Crystal record: Sb2TaMoO8 (I-4)

Sb2TaMoO8 was derived from Sb2TaReO8 (I-4; itself made from WBiO4 by substitution) by replacing Re by Mo.

The geometry is from PBE (Quantum ESPRESSO, 50 Ry cutoff) under symmetry constraints. Single-point runs followed with AM05 (VASP). Values from the machine-learned potential SevenNet-l3i5 follow a separate relaxation.

Computing times, on virtual CPUs of a shared server
Method | k-points | One run
PBE (Quantum ESPRESSO) | 8×8×8 | 4.2 min on 16 CPUs
AM05 (VASP) | 8×8×8 | not given
SevenNet-l3i5 | n/a | under 1 s on 1 CPU
One run is the wall time to compute the 12-atom cell from scratch, at fixed geometry with those k-points, plus any analysis of its bands, orbitals and charges, which differs between methods.

A machine-learned potential finds that this structure, once disturbed, distorts and gains at least 87 meV per atom. The density of states is a broadened average over interpolated bands, and can be 20% or more from the value at the Fermi level itself. PBE often misses the gap of magnetic compounds like this one. The spins were started parallel, and another order may lie lower.

The crystal is tetragonal, I-4 (No. 82), with a = 5.280 Å, c = 11.329 Å. Its sites are O 8g (0.254, 0.172, 0.0868), 8g (0.175, 0.256, 0.3355); Sb 2d (1/2, 0, 1/4), 2b (0, 0, 1/2); Ta 2a (0, 0, 0); Mo 2c (0, 1/2, 1/4).

Property | Method and value
Formation energy (eV/atom) | PBE gives −1.776
Spin moment per atom (μB) | PBE gives 0.08, AM05 gives 0.08
Volume per atom (Å³) | PBE gives 13.16, SevenNet-l3i5 gives 13.14
Density of states within 0.4 eV of E_F (states/eV per atom) | PBE gives 0.18, AM05 gives 0.22

It has no band gap in PBE.

At 0 K, SevenNet-l3i5 finds it unstable, with imaginary vibration at the zone centre (down to 112i cm⁻¹).